Computed properties of Y3Zn2Si4 (C2/m)

The starting structure is a calculated one from the Alexandria database (agm005598982).

r2SCAN: meta-GGA DFT (our DFT code), gave the structure
PBEsol: plane-wave DFT (our DFT code), relaxed for itself
PET-OMat-S: machine-learned potential, relaxed for itself

Computing times, on virtual CPUs of a shared AMD EPYC server
Method | k-points | One run
r2SCAN (our DFT code) | 8×8×4 | 55 s on 1 CPU
r2SCAN (VASP) | 8×8×4 | not given
PBEsol (our DFT code) | 8×8×4 | 43 s on 1 CPU
r2SCAN+D3(BJ) (our DFT code) | 8×8×4 | 42 s on 1 CPU
HSE06 (our DFT code) | 8×8×4 | 40 s on 6 CPUs
PET-OMat-S | n/a | under 1 s on 1 CPU
One run is the wall time to compute the 9-atom cell from scratch, at fixed geometry with those k-points, plus any analysis of its bands, orbitals and charges, which differs between methods.

The density of states is a broadened average over interpolated bands, and can be 20% or more from the value at the Fermi level itself.

The crystal is monoclinic (C2/m). Its primitive cell in POSCAR format:
Y3Zn2Si4
1.0
5.3492 -2.035 0.0363
5.3492 2.035 0.0363
-1.5131 0 7.9062
Si Zn Y
4 2 3
Direct
0.0589 0.0589 0.3913
0.9411 0.9411 0.6087
0.2811 0.2811 0.9467
0.7189 0.7189 0.0533
0.3898 0.3898 0.7208
0.6102 0.6102 0.2792
0 0 0
0.3344 0.3344 0.3296
0.6656 0.6656 0.6704

At 0 K, PBEsol finds no imaginary vibration at the zone centre.

Property | Method and value
Formation energy (eV/atom) | r2SCAN gives −0.739, PBEsol gives −0.738, PET-OMat-S gives −0.668
Volume per atom (Å³) | r2SCAN gives 19.15, PBEsol gives 18.58, PET-OMat-S gives 19.25
Bulk modulus (GPa) | PBEsol gives 99, PET-OMat-S gives 91
Density of states at E_F (states/eV per atom) | r2SCAN gives 0.29, PBEsol gives 0.31
Shear modulus (GPa) | PBEsol gives 74, PET-OMat-S gives 65
Debye temperature from elasticity (K) | PBEsol gives 473, PET-OMat-S gives 448
Highest phonon at Γ (cm⁻¹) | PBEsol gives 444, PET-OMat-S gives 423

It has no band gap in r2SCAN, and the states at the Fermi level are mainly Y d. It has none in HSE06 either.